Relaxed structures: RhPt4Cu7

The amount of Au in RhPt4Cu7 was varied, by putting it in place of one Cu atom (site 4 of 4) in cells of 48 and 12 atoms. In each cell the atoms and the lattice relaxed.

RhPt4Cu7 (P-3m1), relaxed in PBEsol:
{"group": "P-3m1", "cell": {"a": 2.674, "c": 25.182}, "sites": [["Cu", "1b", 0, 0, 0.5], ["Cu", "2c", 0, 0, 0.2528], ["Cu", "2d", "1/3", "2/3", 0.6701], ["Cu", "2d", "1/3", "2/3", 0.9175], ["Pt", "2d", "1/3", "2/3", 0.1677], ["Pt", "2d", "1/3", "2/3", 0.4151], ["Rh", "1a", 0, 0, 0]]}

RhPt4Cu7 (P-3m1), relaxed in HSE06:
{"group": "P-3m1", "cell": {"a": 2.68, "c": 25.751}, "sites": [["Cu", "1b", 0, 0, 0.5], ["Cu", "2c", 0, 0, 0.2521], ["Cu", "2d", "1/3", "2/3", 0.6698], ["Cu", "2d", "1/3", "2/3", 0.9178], ["Pt", "2d", "1/3", "2/3", 0.1674], ["Pt", "2d", "1/3", "2/3", 0.4153], ["Rh", "1a", 0, 0, 0]]}

RhPt4Cu7 (P-3m1), relaxed in HSEsol:
{"group": "P-3m1", "cell": {"a": 2.656, "c": 25.432}, "sites": [["Cu", "1b", 0, 0, 0.5], ["Cu", "2c", 0, 0, 0.2524], ["Cu", "2d", "1/3", "2/3", 0.6699], ["Cu", "2d", "1/3", "2/3", 0.9177], ["Pt", "2d", "1/3", "2/3", 0.1675], ["Pt", "2d", "1/3", "2/3", 0.4152], ["Rh", "1a", 0, 0, 0]]}

Au substituting for Cu (site 4 of 4) in RhPt4Cu7 (P-3m1), 3.57% Au, relaxed in r2SCAN:
{"group": "P3m1", "cell": {"a": 5.384, "c": 25.427}, "sites": [["Au", "1a", 0, 0, 0.9182], ["Cu", "1a", 0, 0, 0.6685], ["Cu", "1b", "1/3", "2/3", 0.2541], ["Cu", "1b", "1/3", "2/3", 0.4994], ["Cu", "1b", "1/3", "2/3", 0.7445], ["Cu", "1c", "2/3", "1/3", 0.0857], ["Cu", "1c", "2/3", "1/3", 0.3304], ["Cu", "3d", 0.1666, 0.3332, 0.3305], ["Cu", "3d", 0.1677, 0.3355, 0.0846], ["Cu", "3d", 0.333, 0.1665, 0.4994], ["Cu", "3d", 0.3331, 0.1665, 0.254], ["Cu", "3d", 0.3351, 0.1675, 0.7449], ["Cu", "3d", 0.5002, 0.0004, 0.9174], ["Cu", "3d", 0.5003, 0.0005, 0.6683], ["Pt", "1a", 0, 0, 0.1693], ["Pt", "1a", 0, 0, 0.4151], ["Pt", "1c", "2/3", "1/3", 0.5836], ["Pt", "1c", "2/3", "1/3", 0.8307], ["Pt", "3d", 0.0002, 0.5001, 0.1696], ["Pt", "3d", 0.1666, 0.3333, 0.5837], ["Pt", "3d", 0.1678, 0.3356, 0.8285], ["Pt", "3d", 0.5, 0, 0.4152], ["Rh", "1b", "1/3", "2/3", 0.0008], ["Rh", "3d", 0.34, 0.17, 0.0038]]}

Au substituting for Cu (site 4 of 4) in RhPt4Cu7 (P-3m1), 3.57% Au, relaxed in PBEsol:
{"group": "P3m1", "cell": {"a": 5.353, "c": 25.337}, "sites": [["Au", "1a", 0, 0, 0.9181], ["Cu", "1a", 0, 0, 0.6685], ["Cu", "1b", "1/3", "2/3", 0.2539], ["Cu", "1b", "1/3", "2/3", 0.4995], ["Cu", "1b", "1/3", "2/3", 0.7447], ["Cu", "1c", "2/3", "1/3", 0.0856], ["Cu", "1c", "2/3", "1/3", 0.3305], ["Cu", "3d", 0.1666, 0.3332, 0.3306], ["Cu", "3d", 0.1676, 0.3351, 0.0845], ["Cu", "3d", 0.333, 0.1665, 0.4994], ["Cu", "3d", 0.3331, 0.1665, 0.2538], ["Cu", "3d", 0.3351, 0.1675, 0.7452], ["Cu", "3d", 0.5001, 0.0002, 0.9173], ["Cu", "3d", 0.5003, 0.0005, 0.6683], ["Pt", "1a", 0, 0, 0.1692], ["Pt", "1a", 0, 0, 0.4151], ["Pt", "1c", "2/3", "1/3", 0.5836], ["Pt", "1c", "2/3", "1/3", 0.8309], ["Pt", "3d", 0.0002, 0.5001, 0.1695], ["Pt", "3d", 0.1666, 0.3333, 0.5838], ["Pt", "3d", 0.1678, 0.3356, 0.8287], ["Pt", "3d", 0.5, 0, 0.4152], ["Rh", "1b", "1/3", "2/3", 0.0008], ["Rh", "3d", 0.3395, 0.1697, 0.0036]]}

Au substituting for Cu (site 4 of 4) in RhPt4Cu7 (P-3m1), 3.57% Au, relaxed in HSE06:
{"group": "P3m1", "cell": {"a": 5.388, "c": 25.687}, "sites": [["Au", "1a", 0, 0, 0.9188], ["Cu", "1a", 0, 0, 0.668], ["Cu", "1b", "1/3", "2/3", 0.2531], ["Cu", "1b", "1/3", "2/3", 0.4995], ["Cu", "1b", "1/3", "2/3", 0.7457], ["Cu", "1c", "2/3", "1/3", 0.0855], ["Cu", "1c", "2/3", "1/3", 0.331], ["Cu", "3d", 0.1666, 0.3332, 0.3311], ["Cu", "3d", 0.1674, 0.3348, 0.0841], ["Cu", "3d", 0.333, 0.1665, 0.4995], ["Cu", "3d", 0.3331, 0.1666, 0.253], ["Cu", "3d", 0.3341, 0.1671, 0.746], ["Cu", "3d", 0.5, 0.0001, 0.9173], ["Cu", "3d", 0.5002, 0.0004, 0.6679], ["Pt", "1a", 0, 0, 0.1689], ["Pt", "1a", 0, 0, 0.4153], ["Pt", "1c", "2/3", "1/3", 0.5836], ["Pt", "1c", "2/3", "1/3", 0.8309], ["Pt", "3d", 0.0002, 0.5001, 0.169], ["Pt", "3d", 0.1667, 0.3333, 0.5837], ["Pt", "3d", 0.1676, 0.3352, 0.8294], ["Pt", "3d", 0.5, 0, 0.4154], ["Rh", "1b", "1/3", "2/3", 0.0006], ["Rh", "3d", 0.343, 0.1715, 0.0033]]}

Au substituting for Cu (site 4 of 4) in RhPt4Cu7 (P-3m1), 14.3% Au, relaxed in r2SCAN:
12
Lattice="2.7176 0 0 -1.3588 2.3535 0 0 0 25.675" pbc="T T T"
Rh 0 0 0.285
Cu 1.359 0.785 2.331
Pt 0 1.569 4.465
Cu 0 0 6.595
Cu 1.359 0.785 8.522
Pt 0 1.569 10.657
Cu 0 0 12.782
Pt 1.359 0.785 14.907
Cu 0 1.569 17.04
Cu 0 0 18.97
Pt 1.359 0.785 21.081
Au 0 1.569 23.578

Au substituting for Cu (site 4 of 4) in RhPt4Cu7 (P-3m1), 14.3% Au, relaxed in PBEsol:
12
Lattice="2.7015 0 0 -1.3508 2.3396 0 0 0 25.5516" pbc="T T T"
Rh 0 0 0.262
Cu 1.351 0.78 2.305
Pt 0 1.56 4.431
Cu 0 0 6.553
Cu 1.351 0.78 8.481
Pt 0 1.56 10.607
Cu 0 0 12.725
Pt 1.351 0.78 14.844
Cu 0 1.56 16.968
Cu 0 0 18.897
Pt 1.351 0.78 21.003
Au 0 1.56 23.459

Au substituting for Cu (site 4 of 4) in RhPt4Cu7 (P-3m1), 14.3% Au, relaxed in HSE06:
12
Lattice="2.7063 0 0 -1.3532 2.3438 0 0 0 26.1225" pbc="T T T"
Rh 0 0 0.246
Cu 1.353 0.781 2.333
Pt 0 1.563 4.51
Cu 0 0 6.675
Cu 1.353 0.781 8.673
Pt 0 1.563 10.848
Cu 0 0 13.014
Pt 1.353 0.781 15.18
Cu 0 1.563 17.354
Cu 0 0 19.355
Pt 1.353 0.781 21.498
Au 0 1.563 23.99

Au substituting for Cu (site 4 of 4) in RhPt4Cu7 (P-3m1), 14.3% Au, relaxed in HSEsol:
12
Lattice="2.6812 0 0 -1.3406 2.322 0 0 0 25.8092" pbc="T T T"
Rh 0 0 0.248
Cu 1.341 0.774 2.311
Pt 0 1.548 4.462
Cu 0 0 6.602
Cu 1.341 0.774 8.565
Pt 0 1.548 10.715
Cu 0 0 12.856
Pt 1.341 0.774 14.999
Cu 0 1.548 17.147
Cu 0 0 19.112
Pt 1.341 0.774 21.233
Au 0 1.548 23.7
